Relaxed structures: C6H14O5

Hydrostatic pressure was applied to C6H14O5. The atoms and the lattice relaxed at each pressure.

C6H14O5 (C2), relaxed in r2SCAN+D3(BJ) (doubtful):
{"group": "C2", "cell": {"a": 10.481, "b": 7.243, "c": 5.072, "beta": 102.38}, "sites": [["C", "4c", 0.0738, 0.3727, 0.5232], ["C", "4c", 0.0749, 0.0229, 0.5298], ["C", "4c", 0.1296, 0.1984, 0.674], ["H", "4c", 0.0439, 0.6402, 0.8887], ["H", "4c", 0.0815, 0.8984, 0.1861], ["H", "4c", 0.1006, 0.3786, 0.3254], ["H", "4c", 0.1066, 0.1995, 0.874], ["H", "4c", 0.1104, 0.9027, 0.6557], ["H", "4c", 0.2188, 0.5311, 0.7007], ["H", "4c", 0.2359, 0.1981, 0.7022], ["O", "2a", 0, 0.7197, 0], ["O", "4c", 0.1185, 0.0111, 0.2819], ["O", "4c", 0.1228, 0.5335, 0.6739]]}

C6H14O5 (C2), relaxed in rVV10:
{"group": "C2", "cell": {"a": 10.567, "b": 7.275, "c": 5.101, "beta": 102.23}, "sites": [["C", "4c", 0.0737, 0.373, 0.5233], ["C", "4c", 0.0748, 0.0226, 0.53], ["C", "4c", 0.1296, 0.1984, 0.6742], ["H", "4c", 0.0446, 0.6397, 0.8882], ["H", "4c", 0.0824, 0.8969, 0.1844], ["H", "4c", 0.101, 0.3791, 0.3257], ["H", "4c", 0.1072, 0.1992, 0.8752], ["H", "4c", 0.1103, 0.9016, 0.6545], ["H", "4c", 0.2195, 0.532, 0.7021], ["H", "4c", 0.2357, 0.198, 0.701], ["O", "2a", 0, 0.7198, 0], ["O", "4c", 0.119, 0.0111, 0.2801], ["O", "4c", 0.123, 0.5354, 0.6742]]}

C6H14O5 (C2), relaxed in HSE06+D3(BJ):
{"group": "C2", "cell": {"a": 10.51, "b": 7.274, "c": 5.118, "beta": 101.82}, "sites": [["C", "4c", 0.0735, 0.3719, 0.5252], ["C", "4c", 0.0743, 0.0238, 0.529], ["C", "4c", 0.1275, 0.1979, 0.6722], ["H", "4c", 0.0433, 0.6428, 0.8895], ["H", "4c", 0.082, 0.9007, 0.1899], ["H", "4c", 0.1022, 0.3783, 0.331], ["H", "4c", 0.1036, 0.1981, 0.8698], ["H", "4c", 0.1089, 0.9048, 0.6549], ["H", "4c", 0.2163, 0.5293, 0.6996], ["H", "4c", 0.2334, 0.1979, 0.7015], ["O", "2a", 0, 0.7222, 0], ["O", "4c", 0.1195, 0.0107, 0.287], ["O", "4c", 0.1213, 0.5297, 0.6759]]}

C6H14O5 (C2), at 1.5 GPa, relaxed in r2SCAN+D3(BJ):
{"group": "C2", "cell": {"a": 10.398, "b": 7.15, "c": 4.905, "beta": 105.43}, "sites": [["C", "4c", 0.075, 0.3747, 0.5266], ["C", "4c", 0.0764, 0.0219, 0.5377], ["C", "4c", 0.1337, 0.1998, 0.6897], ["H", "4c", 0.0463, 0.6353, 0.8902], ["H", "4c", 0.081, 0.8926, 0.1855], ["H", "4c", 0.0986, 0.3784, 0.321], ["H", "4c", 0.1124, 0.2024, 0.8958], ["H", "4c", 0.1135, 0.9004, 0.6719], ["H", "4c", 0.2245, 0.5376, 0.7064], ["H", "4c", 0.2419, 0.1987, 0.7259], ["O", "2a", 0, 0.7142, 0], ["O", "4c", 0.1181, 0.0091, 0.284], ["O", "4c", 0.1269, 0.5388, 0.6813]]}

C6H14O5 (C2), at 1.5 GPa, relaxed in rVV10:
{"group": "C2", "cell": {"a": 10.484, "b": 7.176, "c": 4.952, "beta": 105.13}, "sites": [["C", "4c", 0.0749, 0.3751, 0.5262], ["C", "4c", 0.0762, 0.0215, 0.5371], ["C", "4c", 0.1335, 0.1996, 0.6886], ["H", "4c", 0.047, 0.6346, 0.89], ["H", "4c", 0.0817, 0.8916, 0.184], ["H", "4c", 0.099, 0.379, 0.3217], ["H", "4c", 0.1127, 0.202, 0.8949], ["H", "4c", 0.1134, 0.8989, 0.6684], ["H", "4c", 0.225, 0.5384, 0.7069], ["H", "4c", 0.2414, 0.1986, 0.7228], ["O", "2a", 0, 0.7141, 0], ["O", "4c", 0.1182, 0.0097, 0.2818], ["O", "4c", 0.1269, 0.5409, 0.6804]]}

C6H14O5 (C2), at 1.5 GPa, relaxed in HSE06+D3(BJ):
{"group": "C2", "cell": {"a": 10.389, "b": 7.166, "c": 4.948, "beta": 103.86}, "sites": [["C", "4c", 0.0747, 0.374, 0.5268], ["C", "4c", 0.0757, 0.0224, 0.5339], ["C", "4c", 0.1311, 0.1989, 0.6841], ["H", "4c", 0.0454, 0.6389, 0.8889], ["H", "4c", 0.0815, 0.8956, 0.1854], ["H", "4c", 0.1009, 0.3783, 0.3248], ["H", "4c", 0.108, 0.2002, 0.8877], ["H", "4c", 0.1118, 0.9015, 0.6654], ["H", "4c", 0.2217, 0.5348, 0.7052], ["H", "4c", 0.2388, 0.1983, 0.7187], ["O", "2a", 0, 0.7182, 0], ["O", "4c", 0.119, 0.0096, 0.2845], ["O", "4c", 0.1249, 0.5354, 0.6802]]}

C6H14O5 (C2), at 3 GPa, relaxed in r2SCAN+D3(BJ):
{"group": "C2", "cell": {"a": 10.354, "b": 7.075, "c": 4.789, "beta": 107.17}, "sites": [["C", "4c", 0.0757, 0.3764, 0.5278], ["C", "4c", 0.0773, 0.0211, 0.5438], ["C", "4c", 0.1361, 0.2011, 0.7003], ["H", "4c", 0.0479, 0.632, 0.8905], ["H", "4c", 0.0812, 0.8878, 0.1862], ["H", "4c", 0.0968, 0.378, 0.3159], ["H", "4c", 0.1151, 0.8989, 0.6847], ["H", "4c", 0.1157, 0.2055, 0.9108], ["H", "4c", 0.2279, 0.5417, 0.7084], ["H", "4c", 0.2454, 0.1994, 0.7412], ["O", "2a", 0, 0.7104, 0], ["O", "4c", 0.1187, 0.0067, 0.2866], ["O", "4c", 0.1294, 0.5432, 0.684]]}

C6H14O5 (C2), at 3 GPa, relaxed in rVV10:
{"group": "C2", "cell": {"a": 10.442, "b": 7.102, "c": 4.84, "beta": 107.08}, "sites": [["C", "4c", 0.0755, 0.3766, 0.528], ["C", "4c", 0.0772, 0.0207, 0.5434], ["C", "4c", 0.1361, 0.2009, 0.6998], ["H", "4c", 0.0487, 0.631, 0.8911], ["H", "4c", 0.0818, 0.8871, 0.1852], ["H", "4c", 0.0974, 0.3784, 0.3177], ["H", "4c", 0.1152, 0.8973, 0.6811], ["H", "4c", 0.1161, 0.2049, 0.9102], ["H", "4c", 0.2284, 0.5428, 0.7091], ["H", "4c", 0.2451, 0.1992, 0.7398], ["O", "2a", 0, 0.7098, 0], ["O", "4c", 0.1185, 0.0077, 0.2847], ["O", "4c", 0.1295, 0.5452, 0.6838]]}

C6H14O5 (C2), at 3 GPa, relaxed in HSE06+D3(BJ):
{"group": "C2", "cell": {"a": 10.325, "b": 7.09, "c": 4.83, "beta": 105.94}, "sites": [["C", "4c", 0.0755, 0.3756, 0.5286], ["C", "4c", 0.0768, 0.0215, 0.5396], ["C", "4c", 0.1341, 0.2001, 0.6951], ["H", "4c", 0.0471, 0.6352, 0.8897], ["H", "4c", 0.0812, 0.8911, 0.185], ["H", "4c", 0.0992, 0.3781, 0.3207], ["H", "4c", 0.1122, 0.2027, 0.9032], ["H", "4c", 0.1142, 0.8996, 0.6771], ["H", "4c", 0.2258, 0.5394, 0.7084], ["H", "4c", 0.2432, 0.1988, 0.7352], ["O", "2a", 0, 0.7139, 0], ["O", "4c", 0.1188, 0.008, 0.2859], ["O", "4c", 0.1278, 0.5397, 0.6843]]}

C6H14O5 (C2), at 4.5 GPa, relaxed in r2SCAN+D3(BJ):
{"group": "C2", "cell": {"a": 10.317, "b": 7.014, "c": 4.698, "beta": 108.28}, "sites": [["C", "4c", 0.076, 0.3778, 0.5278], ["C", "4c", 0.078, 0.0205, 0.5483], ["C", "4c", 0.1379, 0.2024, 0.7075], ["H", "4c", 0.0492, 0.6293, 0.8902], ["H", "4c", 0.0815, 0.8834, 0.1867], ["H", "4c", 0.0951, 0.3776, 0.3104], ["H", "4c", 0.1162, 0.898, 0.6948], ["H", "4c", 0.1185, 0.2084, 0.922], ["H", "4c", 0.2304, 0.5444, 0.7091], ["H", "4c", 0.248, 0.2001, 0.751], ["O", "2a", 0, 0.7071, 0], ["O", "4c", 0.1194, 0.0044, 0.2884], ["O", "4c", 0.1312, 0.547, 0.6843]]}

C6H14O5 (C2), at 4.5 GPa, relaxed in rVV10:
{"group": "C2", "cell": {"a": 10.426, "b": 7.05, "c": 4.739, "beta": 108.41}, "sites": [["C", "4c", 0.0758, 0.3778, 0.5283], ["C", "4c", 0.0778, 0.0204, 0.5493], ["C", "4c", 0.1377, 0.2024, 0.7087], ["H", "4c", 0.0498, 0.6285, 0.8911], ["H", "4c", 0.0825, 0.8825, 0.1876], ["H", "4c", 0.0953, 0.3774, 0.3119], ["H", "4c", 0.116, 0.897, 0.6941], ["H", "4c", 0.1185, 0.2084, 0.9232], ["H", "4c", 0.2306, 0.5456, 0.7086], ["H", "4c", 0.2474, 0.2001, 0.7527], ["O", "2a", 0, 0.7065, 0], ["O", "4c", 0.1197, 0.0049, 0.2887], ["O", "4c", 0.1313, 0.5486, 0.6845]]}

C6H14O5 (C2), at 4.5 GPa, relaxed in HSE06+D3(BJ):
{"group": "C2", "cell": {"a": 10.301, "b": 7.028, "c": 4.725, "beta": 107.44}, "sites": [["C", "4c", 0.0759, 0.3772, 0.529], ["C", "4c", 0.0775, 0.0211, 0.5453], ["C", "4c", 0.1361, 0.2016, 0.7041], ["H", "4c", 0.0484, 0.6319, 0.8898], ["H", "4c", 0.0815, 0.8863, 0.1864], ["H", "4c", 0.097, 0.3775, 0.3148], ["H", "4c", 0.1152, 0.206, 0.9164], ["H", "4c", 0.1152, 0.8989, 0.6896], ["H", "4c", 0.2286, 0.5426, 0.7091], ["H", "4c", 0.246, 0.1998, 0.7482], ["O", "2a", 0, 0.71, 0], ["O", "4c", 0.1195, 0.0054, 0.2888], ["O", "4c", 0.13, 0.5437, 0.6853]]}

C6H14O5 (C2), at 6 GPa, relaxed in r2SCAN+D3(BJ) (doubtful):
{"group": "C2", "cell": {"a": 10.29, "b": 6.964, "c": 4.621, "beta": 109.13}, "sites": [["C", "4c", 0.0762, 0.379, 0.5272], ["C", "4c", 0.0785, 0.0202, 0.5524], ["C", "4c", 0.1394, 0.2037, 0.7133], ["H", "4c", 0.0501, 0.6272, 0.8897], ["H", "4c", 0.0819, 0.8795, 0.1877], ["H", "4c", 0.0934, 0.377, 0.3047], ["H", "4c", 0.1169, 0.8975, 0.7041], ["H", "4c", 0.1208, 0.2113, 0.9315], ["H", "4c", 0.2322, 0.5464, 0.7086], ["H", "4c", 0.25, 0.2008, 0.7585], ["O", "2a", 0, 0.7043, 0], ["O", "4c", 0.1202, 0.0021, 0.2903], ["O", "4c", 0.1324, 0.5501, 0.6835]]}

C6H14O5 (C2), at 6 GPa, relaxed in rVV10:
{"group": "C2", "cell": {"a": 10.402, "b": 6.999, "c": 4.662, "beta": 109.29}, "sites": [["C", "4c", 0.076, 0.379, 0.528], ["C", "4c", 0.0783, 0.0199, 0.5535], ["C", "4c", 0.1391, 0.2037, 0.7149], ["H", "4c", 0.0508, 0.6263, 0.891], ["H", "4c", 0.0829, 0.8788, 0.1888], ["H", "4c", 0.0936, 0.3767, 0.3067], ["H", "4c", 0.1167, 0.8964, 0.7034], ["H", "4c", 0.1206, 0.2113, 0.9328], ["H", "4c", 0.2323, 0.5477, 0.7082], ["H", "4c", 0.2493, 0.2008, 0.7608], ["O", "2a", 0, 0.7037, 0], ["O", "4c", 0.1205, 0.0027, 0.291], ["O", "4c", 0.1326, 0.5517, 0.6841]]}

C6H14O5 (C2), at 6 GPa, relaxed in HSE06+D3(BJ):
{"group": "C2", "cell": {"a": 10.276, "b": 6.972, "c": 4.644, "beta": 108.47}, "sites": [["C", "4c", 0.0762, 0.3785, 0.5287], ["C", "4c", 0.0781, 0.0206, 0.5497], ["C", "4c", 0.1377, 0.203, 0.7108], ["H", "4c", 0.0494, 0.6293, 0.8895], ["H", "4c", 0.0818, 0.8823, 0.1875], ["H", "4c", 0.0951, 0.3766, 0.3092], ["H", "4c", 0.116, 0.8982, 0.6994], ["H", "4c", 0.1175, 0.2089, 0.9267], ["H", "4c", 0.2306, 0.5451, 0.7084], ["H", "4c", 0.2482, 0.2006, 0.7574], ["O", "2a", 0, 0.7068, 0], ["O", "4c", 0.1202, 0.0031, 0.2911], ["O", "4c", 0.1315, 0.5474, 0.6843]]}
